Relaxed structures: Cd6S2Se3Te

A uniaxial stress strained Cd6S2Se3Te along [0001]. Positive strain is tensile. The atoms and the rest of the lattice relaxed, so that the only stress is the imposed one.

Cd6S2Se3Te (P31m), -1.2% uniaxial strain along [0001], relaxed in PBEsol (VASP):
{"group": "P31m", "cell": {"a": 7.461, "c": 6.919}, "sites": [["Cd", "1a", 0, 0, 0.4736], ["Cd", "2b", "1/3", "2/3", 0.5133], ["Cd", "3c", 0, 0.3589, 0.9964], ["S", "2b", "1/3", "2/3", 0.8788], ["Se", "3c", 0, 0.3415, 0.3769], ["Te", "1a", 0, 0, 0.8776]]}

Cd6S2Se3Te (P31m), +1.2% uniaxial strain along [0001], relaxed in PBEsol (VASP):
{"group": "P31m", "cell": {"a": 7.404, "c": 7.087}, "sites": [["Cd", "1a", 0, 0, 0.4766], ["Cd", "2b", "1/3", "2/3", 0.5169], ["Cd", "3c", 0, 0.3587, 0.9999], ["S", "2b", "1/3", "2/3", 0.8757], ["Se", "3c", 0, 0.3421, 0.3736], ["Te", "1a", 0, 0, 0.8731]]}

Cd6S2Se3Te (P31m), +2.4% uniaxial strain along [0001], relaxed in PBEsol (VASP):
{"group": "P31m", "cell": {"a": 7.377, "c": 7.171}, "sites": [["Cd", "1a", 0, 0, 0.4778], ["Cd", "2b", "1/3", "2/3", 0.5185], ["Cd", "3c", 0, 0.3585, 0.0014], ["S", "2b", "1/3", "2/3", 0.8743], ["Se", "3c", 0, 0.3424, 0.3721], ["Te", "1a", 0, 0, 0.871]]}

Cd6S2Se3Te (P31m), +2.4% uniaxial strain along [0001], other dimensions held, relaxed in PBEsol (VASP):
{"group": "P31m", "cell": {"a": 7.432, "c": 7.171}, "sites": [["Cd", "1a", 0, 0, 0.4778], ["Cd", "2b", "1/3", "2/3", 0.5173], ["Cd", "3c", 0, 0.3585, 0.0005], ["S", "2b", "1/3", "2/3", 0.875], ["Se", "3c", 0, 0.3421, 0.3729], ["Te", "1a", 0, 0, 0.8724]]}
